Relaxed structures: MoReTe4

Hydrostatic pressure was applied to MoReTe4. The atoms and the lattice relaxed at each pressure.

MoReTe4 (P-6m2), unstable to distortion according to a learned potential, relaxed in rev-vdW-DF2 (Quantum ESPRESSO):
{"group": "P-6m2", "cell": {"a": 3.605, "c": 13.737}, "sites": [["Mo", "1b", 0, 0, 0.5], ["Re", "1c", "1/3", "2/3", 0], ["Te", "2g", 0, 0, 0.1256], ["Te", "2h", "1/3", "2/3", 0.3692]]}

MoReTe4 (P-6m2), at 2 GPa, relaxed in rev-vdW-DF2 (Quantum ESPRESSO):
{"group": "P-6m2", "cell": {"a": 3.548, "c": 13.444}, "sites": [["Mo", "1b", 0, 0, 0.5], ["Re", "1c", "1/3", "2/3", 0], ["Te", "2g", 0, 0, 0.1309], ["Te", "2h", "1/3", "2/3", 0.3654]]}

MoReTe4 (P-6m2), at 4 GPa, relaxed in rev-vdW-DF2 (Quantum ESPRESSO):
{"group": "P-6m2", "cell": {"a": 3.495, "c": 13.306}, "sites": [["Mo", "1b", 0, 0, 0.5], ["Re", "1c", "1/3", "2/3", 0], ["Te", "2g", 0, 0, 0.1348], ["Te", "2h", "1/3", "2/3", 0.3629]]}

MoReTe4 (P-6m2), at 6 GPa, relaxed in rev-vdW-DF2 (Quantum ESPRESSO):
{"group": "P-6m2", "cell": {"a": 3.453, "c": 13.208}, "sites": [["Mo", "1b", 0, 0, 0.5], ["Re", "1c", "1/3", "2/3", 0], ["Te", "2g", 0, 0, 0.1376], ["Te", "2h", "1/3", "2/3", 0.3611]]}

MoReTe4 (P-6m2), at 8 GPa, relaxed in rev-vdW-DF2 (Quantum ESPRESSO):
{"group": "P-6m2", "cell": {"a": 3.421, "c": 13.128}, "sites": [["Mo", "1b", 0, 0, 0.5], ["Re", "1c", "1/3", "2/3", 0], ["Te", "2g", 0, 0, 0.1395], ["Te", "2h", "1/3", "2/3", 0.3598]]}
